Relaxed structures: CsYMnBr6

In CsYMnBr6, one Cs atom in 6 was replaced by K or Ba. All runs used one cell of 54 atoms, in which the atoms and the lattice relaxed.

CsYMnBr6 (P312), spin-polarized, relaxed in r2SCAN:
{"group": "P312", "cell": {"a": 7.104, "c": 8.208}, "sites": [["Br", "6l", 0.0108, 0.3745, 0.6926], ["Cs", "1a", 0, 0, 0], ["Mn", "1d", "1/3", "2/3", 0.5], ["Y", "1f", "2/3", "1/3", 0.5]]}

K substituting for Cs in CsYMnBr6 (P312), 1 in 6, spin-polarized, relaxed in r2SCAN:
{"group": "R32", "cell": {"a": 12.306, "c": 48.401}, "sites": [["Br", "18f", 0.0843, 0.5477, 0.9507], ["Br", "18f", 0.0856, 0.5487, 0.2839], ["Br", "18f", 0.0868, 0.548, 0.1145], ["Br", "18f", 0.0874, 0.549, 0.7815], ["Br", "18f", 0.0874, 0.5499, 0.4475], ["Br", "18f", 0.0914, 0.5505, 0.6179], ["Cs", "3b", 0, 0, 0.5], ["Cs", "6c", 0, 0, 0.1669], ["Cs", "6c", 0, 0, 0.3332], ["K", "3a", 0, 0, 0], ["Mn", "18f", 0.0005, 0.6678, 0.0819], ["Y", "18f", 0.0001, 0.3322, 0.9182]]}

K substituting for Cs in CsYMnBr6 (P312), 1 in 6, spin-polarized, relaxed in PBEsol:
{"group": "R32", "cell": {"a": 12.148, "c": 47.658}, "sites": [["Br", "18f", 0.0839, 0.5486, 0.9507], ["Br", "18f", 0.0843, 0.5488, 0.2841], ["Br", "18f", 0.086, 0.5492, 0.782], ["Br", "18f", 0.0863, 0.5489, 0.1149], ["Br", "18f", 0.0866, 0.5504, 0.448], ["Br", "18f", 0.0907, 0.5512, 0.6178], ["Cs", "3b", 0, 0, 0.5], ["Cs", "6c", 0, 0, 0.1669], ["Cs", "6c", 0, 0, 0.3333], ["K", "3a", 0, 0, 0], ["Mn", "18f", 0.0006, 0.6679, 0.0821], ["Y", "18f", 0.0002, 0.3324, 0.918]]}

K substituting for Cs in CsYMnBr6 (P312), 1 in 6, spin-polarized, relaxed in r2SCAN+rVV10:
{"group": "R32", "cell": {"a": 12.216, "c": 47.323}, "sites": [["Br", "18f", 0.0833, 0.5476, 0.9517], ["Br", "18f", 0.0851, 0.5486, 0.2848], ["Br", "18f", 0.0873, 0.5485, 0.1151], ["Br", "18f", 0.0877, 0.5494, 0.7822], ["Br", "18f", 0.0883, 0.5508, 0.448], ["Br", "18f", 0.0923, 0.5512, 0.6188], ["Cs", "3b", 0, 0, 0.5], ["Cs", "6c", 0, 0, 0.167], ["Cs", "6c", 0, 0, 0.3332], ["K", "3a", 0, 0, 0], ["Mn", "18f", 0.0006, 0.6681, 0.0817], ["Y", "18f", 0.0002, 0.3321, 0.9183]]}

Ba substituting for Cs in CsYMnBr6 (P312), 1 in 6, spin-polarized, relaxed in r2SCAN:
{"group": "R32", "cell": {"a": 12.336, "c": 47.512}, "sites": [["Ba", "3a", 0, 0, 0], ["Br", "18f", 0.0789, 0.5449, 0.9529], ["Br", "18f", 0.0793, 0.5462, 0.2868], ["Br", "18f", 0.0873, 0.5508, 0.4453], ["Br", "18f", 0.0901, 0.5473, 0.1138], ["Br", "18f", 0.0903, 0.5507, 0.7805], ["Br", "18f", 0.0942, 0.5495, 0.6217], ["Cs", "3b", 0, 0, 0.5], ["Cs", "6c", 0, 0, 0.1679], ["Cs", "6c", 0, 0, 0.3329], ["Mn", "18f", 0.0007, 0.6712, 0.5858], ["Y", "18f", 0.0005, 0.3358, 0.747]]}

Ba substituting for Cs in CsYMnBr6 (P312), 1 in 6, spin-polarized, relaxed in PBEsol:
{"group": "R32", "cell": {"a": 12.17, "c": 46.748}, "sites": [["Ba", "3a", 0, 0, 0], ["Br", "18f", 0.0762, 0.5451, 0.2875], ["Br", "18f", 0.078, 0.5455, 0.953], ["Br", "18f", 0.0864, 0.5515, 0.4456], ["Br", "18f", 0.0884, 0.5503, 0.7811], ["Br", "18f", 0.0906, 0.5489, 0.1139], ["Br", "18f", 0.0947, 0.5509, 0.6215], ["Cs", "3b", 0, 0, 0.5], ["Cs", "6c", 0, 0, 0.1679], ["Cs", "6c", 0, 0, 0.333], ["Mn", "18f", 0.0017, 0.6719, 0.5858], ["Y", "18f", 0.0004, 0.3357, 0.7471]]}

Ba substituting for Cs in CsYMnBr6 (P312), 1 in 6, spin-polarized, relaxed in r2SCAN+rVV10:
{"group": "R32", "cell": {"a": 12.252, "c": 46.519}, "sites": [["Ba", "3a", 0, 0, 0], ["Br", "18f", 0.0762, 0.5442, 0.2881], ["Br", "18f", 0.0772, 0.5445, 0.954], ["Br", "18f", 0.0889, 0.5519, 0.4459], ["Br", "18f", 0.0914, 0.5514, 0.781], ["Br", "18f", 0.0915, 0.5495, 0.1142], ["Br", "18f", 0.0918, 0.549, 0.6224], ["Cs", "3b", 0, 0, 0.5], ["Cs", "6c", 0, 0, 0.1678], ["Cs", "6c", 0, 0, 0.3331], ["Mn", "18f", 0.0013, 0.6708, 0.5861], ["Y", "18f", 0.0001, 0.3352, 0.253]]}
